Magnetic moments of SrPb2V6O18 (R3m)

The starting structure is that of PbNb2O6 (R3m), with Nb replaced by V, and the Pb on one of its sites replaced by Sr.

Method
VASP relaxed the atoms and the lattice in PBE+U, with PBE PAW potentials (O, V_pv, Sr_sv, Pb_d), a 520 eV cutoff, Gaussian smearing of 0.05 eV, U = 3.25 eV on V d and 3×3×3 k-points along the computed cell's own vectors. r2SCAN was run once at that geometry, with no U, from the same starting spins. The spins are collinear and spin–orbit coupling is left out, so no moment has an orbital part. An atom's moment is the part within a sphere round it, so the atoms' moments needn't add up to the cell's.

Computing times, on virtual CPUs of a shared server
Method | k-points | Work | Runs | Total CPU time
PBE+U (VASP) | 3×3×3 | 1 cell of 27 atoms, relaxed | 5 | 1.9 h
r2SCAN (VASP) | 3×3×3 | 1 cell of 27 atoms, fixed geometry | 1 | 56 min
A total includes any relaxation, mostly from another method's geometry, and further runs for band edges, spin states, other properties or references, whose cells and meshes can differ.

A machine-learned potential finds that the relaxed structure, once disturbed, distorts and gains about 8 meV per atom or more. The atoms moved far, or the cell changed much in shape, as it relaxed. So its bonds may not be those of the starting structure. The PBE+U formation energy is against the pure elements, each relaxed by the same method but with no U on V. It includes the fitted corrections of Wang et al. (2021) that the Materials Project uses: −0.687 eV for each O and −1.700 eV for each V. In a test on known compounds, such values lay typically 0.05 eV per atom from measured enthalpies, and over 0.18 in one case of ten. It doesn't show whether the crystal is stable against other compounds.

Structure
The crystal is trigonal, R3m (No. 160, hexagonal axes), with a = 9.891 Å, c = 13.264 Å. These and the sites are of the conventional cell, and the computed one has 27 atoms.

Element | Site | Position | Spin moment in PBE+U (μB) | Spin moment in r2SCAN (μB)
O | 9b | 0.3059, 0.1530, 0.2038 | 0.00 | 0.00
O | 18c | 0.3423, 0.0262, 0.0304 | 0.00 | 0.00
O | 9b | 0.0948, 0.1895, 0.4861 | 0.00 | 0.00
O | 9b | 0.5673, 0.1345, 0.1841 | 0.00 | 0.00
O | 9b | 0.1567, 0.3134, 0.1902 | 0.00 | 0.00
V | 18c | 0.3497, 0.0048, 0.1525 | 0.00 | 0.00
Sr | 3a | 0, 0, 0.3274 | 0.00 | 0.00
Pb | 3a | 0, 0, 0.9658 | 0.00 | 0.00
Pb | 3a | 0, 0, 0.6154 | 0.00 | 0.00

Results
Property | Method and value
Net spin moment of the 27-atom cell | PBE+U gives 0.00 μB, r2SCAN gives 0.00 μB
Formation energy | PBE+U gives −2.328 eV/atom
Volume | PBE+U gives 13.88 Å³ per atom

In PBE+U the state given has no atom with a moment of 0.1 μB or more, and a gap at the computed k-points. Its spins started with sizes of 3 μB on V. The crystal was first relaxed from a start with parallel spins, and two other patterns of signs were then tried at that geometry. Both ended with much the same moments as the first. An order that wasn't tried may lie lower. The relaxation kept the symmetry of the atoms and their starting spins. Any distortions of under 0.02 Å were then averaged out.